Al8P3As5 (P2)

Al8P3As5 was built from Ga8P3As5 (P2; itself made from GaAs by substitution) by replacing Ga by Al.

r2SCAN: meta-GGA DFT (VASP), gave the structure
HSE06: hybrid DFT (VASP), at the r2SCAN geometry
PBEsol: plane-wave DFT (VASP), relaxed for itself

Computing times, on virtual CPUs of a shared Intel Xeon server
Method | k-points | One run
r2SCAN (VASP) | 4×5×3 | 3.9 min on 2 CPUs
PBEsol (VASP) | 4×5×3 | 3.9 min on 1 CPU
LAK (VASP) | 4×5×3 | 11 min on 1 CPU
HSE06 (VASP) | 2×3×2 | 5.2 min on 4 CPUs
One run is the wall time to compute the 16-atom cell from scratch, at fixed geometry with those k-points, plus any analysis of its bands, orbitals and charges, which differs between methods.

The formation energy's elemental references include orthorhombic P.

data_Al8P3As5
_symmetry_space_group_name_H-M 'P2'
_symmetry_Int_Tables_number 3
_cell_length_a 7.919
_cell_length_b 5.597
_cell_length_c 8.849
_cell_angle_alpha 90
_cell_angle_beta 116.55
_cell_angle_gamma 90
loop_
_atom_site_label
_atom_site_fract_x
_atom_site_fract_y
_atom_site_fract_z
P1 0.1234 0.2497 0.7515
P2 0 0.7495 0
Al1 0.1171 0.9972 0.2444
Al2 0.6299 0.0071 0.2492
Al3 0.7577 0.5017 0.0049
Al4 0 0.4842 0.5
Al5 0.5 0.5042 0.5
As1 0.5 0.7499 0
As2 0.2454 0.7502 0.4998
As3 0.3719 0.2502 0.248

Property | Method and value
Band gap (eV) | r2SCAN gives 1.74, HSE06 gives 2.08, PBEsol gives 1.27
Formation energy (eV/atom) | r2SCAN gives −0.672, PBEsol gives −0.483
Volume per atom (Å³) | r2SCAN gives 21.93, PBEsol gives 21.96
Harmonic-mean electron mass (m_e) | r2SCAN gives 0.311, PBEsol gives 0.304
Harmonic-mean hole mass (m_e) | r2SCAN gives 0.31, PBEsol gives 0.28

In r2SCAN the gap is indirect; the valence edge is mainly As p and P p; the conduction edge is mainly Al p and As s.

At 0 K, the machine-learned potential MACE-MPA-0+D3(BJ) finds no imaginary vibration in a supercell of 32 atoms.